Trigonal Sn2Ge3Si3 from first principles

The starting structure is that of Ge (Fd-3m), with 3/8 of the Ge replaced by Si and 1/4 of the Ge replaced by Sn in one ordered arrangement.

Method
Structure relaxed by PBEsol in the program VASP. Relaxed separately: the machine-learned potential PET-OMat-S.

Computing times, on virtual CPUs of a shared server
Method | k-points | One run
PBEsol (VASP) | 10×10×10 | 3.2 min on 6 CPUs
PET-OMat-S | n/a | under 1 s on 1 CPU
One run is the wall time to compute the 8-atom cell from scratch, at fixed geometry with those k-points, plus any analysis of its bands, orbitals and charges, which differs between methods.

The density of states is a broadened average over interpolated bands, and can be 20% or more from the value at the Fermi level itself.

Properties
Method | Formation energy (eV/atom) | Bulk modulus (GPa) | Density of states within 0.4 eV of E_F (states/eV per atom)
PBEsol | 0.098 | n/a | 0.08
PET-OMat-S | 0.107 | 57 | n/a

Stability
At 0 K, local-orbital LDA in the program CP2K finds no imaginary vibration at the zone centre. In PBEsol it is unstable against its elements.

Structure
The crystal is trigonal (R3m). Its primitive cell in fractional coordinates:
a, b, c = 4.099, 4.099, 13.646 Å; α, β, γ = 90°, 98.64°, 120°
Si 0.9978 0.9989 0.9967
Si 0.6304 0.3152 0.9456
Si 0.1215 0.5607 0.6822
Ge 0.0026 0.5013 0.5039
Ge 0.6304 0.8152 0.4455
Ge 0.1164 0.0582 0.1747
Sn 0.5014 0.2507 0.752
Sn 0.4995 0.7498 0.2493